Computed properties of ZnInGe3 (Cm)

This crystal was built from ZnInGa3 (Cm) by replacing Ga by Ge.

We optimised the atoms and lattice with plane-wave PBEsol in our DFT code, keeping the symmetry. For comparison we relaxed it with the hybrid HSE06 (our DFT code) and the machine-learned potential PET-OMAD-S.

Computing times, on virtual CPUs of a shared AMD EPYC server
Method | k-points | One run
PBEsol (our DFT code) | 9×9×6 | 62 s on 1 CPU
r2SCAN (our DFT code) | 9×9×6 | 54 s on 1 CPU
OFR2 (VASP) | 9×9×6 | not given
HSE06 (our DFT code) | 7×7×5 | 2.4 min on 2 CPUs
PET-OMAD-S | n/a | under 1 s on 1 CPU
One run is the wall time to compute the 5-atom cell from scratch, at fixed geometry with those k-points, plus any analysis of its bands, orbitals and charges, which differs between methods.

The relaxed crystal lies within 0.1 Å of the higher symmetry I4mm. In a test of crystals so near a higher symmetry, about one in twenty had stopped over 1 meV per atom short of its minimum. PBEsol: This metal's shear constants change too much with the k-mesh or smearing to give. HSE06 tends to make a metal's bands too wide and its moments too large, so a GGA is often nearer to measurement. The density of states is a broadened average over interpolated bands, and can be 20% or more from the value at the Fermi level itself.

The crystal is monoclinic (Cm). Its primitive cell in POSCAR format:
ZnInGe3
1.0
3.1385 -3.1396 -0.0237
3.1385 3.1396 -0.0237
-3.1161 0 5.1724
Zn Ge In
1 3 1
Direct
0.9826 0.9826 0.9749
0.2165 0.2165 0.4455
0.3544 0.8543 0.7197
0.8543 0.3544 0.7197
0.5987 0.5987 0.2115

At 0 K, PET-OMAD-S finds almost no stiffness against one strain. In PBEsol it is unstable against its elements.

Property | Method and value
Formation energy (eV/atom) | PBEsol gives 0.148, HSE06 gives 0.234, PET-OMAD-S gives 0.145
Volume per atom (Å³) | PBEsol gives 20.29, HSE06 gives 21.09, PET-OMAD-S gives 20.48
Bulk modulus (GPa) | PBEsol gives 64
Density of states at E_F (states/eV per atom) | PBEsol gives 0.29, HSE06 gives 0.25
Highest phonon at Γ (cm⁻¹) | PBEsol gives 240, HSE06 gives 241, PET-OMAD-S gives 224

It has no band gap in PBEsol. It has none in HSE06 either. With 13×13×8 k-points in place of 9×9×6, PBEsol gives a density of states at E_F of 0.33 states/eV per atom.